Relaxed structures: Al2Cu

In Al2Cu, one Al atom in 18 was replaced by B, Ga or Sn. All runs used one cell of 27 atoms, in which the atoms and the lattice relaxed.

Al2Cu (Immm), relaxed in PBEsol (VASP):
{"group": "Immm", "cell": {"a": 2.802, "b": 3.76, "c": 8.139}, "sites": [["Al", "4i", 0, 0, 0.3373], ["Cu", "2a", 0, 0, 0]]}

B substituting for Al in Al2Cu (Immm), 1 in 18, relaxed in PBEsol (VASP):
27
Lattice="-4.2977 5.5791 -4.1198 -4.1664 -5.5791 3.9738 -4.1664 5.5791 3.9738" pbc="T T T"
Cu -2.685 3.424 -0.283
Cu -5.827 3.622 -0.252
Cu -5.827 7.533 -0.252
Al -4.258 5.578 -0.09
Cu -8.347 -0.001 0.025
Cu -5.552 -0.001 0.067
Al -7.193 5.578 0.981
Al -7.09 1.893 1.211
Al -4.226 1.9 1.205
Al -7.09 9.263 1.211
Al -5.47 4.057 2.346
Al -5.47 7.098 2.346
Al -2.738 -0.001 2.549
Al -8.509 3.793 2.524
Al -8.509 7.363 2.524
Al -2.824 -3.676 2.625
Al -5.708 -0.001 2.613
Al -2.824 3.674 2.625
Cu -6.851 2.153 3.691
Cu -4.246 -1.825 3.865
Cu -4.246 1.822 3.865
Cu -6.986 5.578 3.864
Al -5.5 -3.761 5.16
Al -5.778 -0.001 5.206
Al -8.392 3.676 5.179
Al -5.5 3.758 5.16
B -7.891 -0.001 6.033

Ga substituting for Al in Al2Cu (Immm), 1 in 18, relaxed in PBEsol (VASP):
{"group": "Imm2", "cell": {"a": 8.408, "b": 11.296, "c": 8.129}, "sites": [["Al", "2a", 0, 0, 0.6574], ["Al", "4c", 0.166, 0.5, 0.1633], ["Al", "4c", 0.1668, 0.5, 0.8384], ["Al", "4d", 0, 0.3332, 0.3375], ["Al", "4d", 0, 0.3335, 0.663], ["Al", "8e", 0.1659, 0.1657, 0.1634], ["Al", "8e", 0.1666, 0.1665, 0.8369], ["Cu", "2a", 0, 0, 0.9914], ["Cu", "4c", 0.1676, 0.5, 0.5012], ["Cu", "4d", 0, 0.3329, 0.9991], ["Cu", "8e", 0.1696, 0.1689, 0.5024], ["Ga", "2a", 0, 0, 0.3355]]}

Sn substituting for Al in Al2Cu (Immm), 1 in 18, relaxed in PBEsol (VASP):
{"group": "Imm2", "cell": {"a": 8.585, "b": 11.374, "c": 8.111}, "sites": [["Al", "2a", 0, 0, 0.6724], ["Al", "4c", 0.1597, 0.5, 0.8338], ["Al", "4c", 0.1656, 0.5, 0.1625], ["Al", "4d", 0, 0.3308, 0.6618], ["Al", "4d", 0, 0.3339, 0.3365], ["Al", "8e", 0.1667, 0.1659, 0.8367], ["Al", "8e", 0.1697, 0.1702, 0.1615], ["Cu", "2a", 0, 0, 0.9903], ["Cu", "4c", 0.1682, 0.5, 0.5014], ["Cu", "4d", 0, 0.3329, 0.9982], ["Cu", "8e", 0.1772, 0.1712, 0.504], ["Sn", "2a", 0, 0, 0.3403]]}
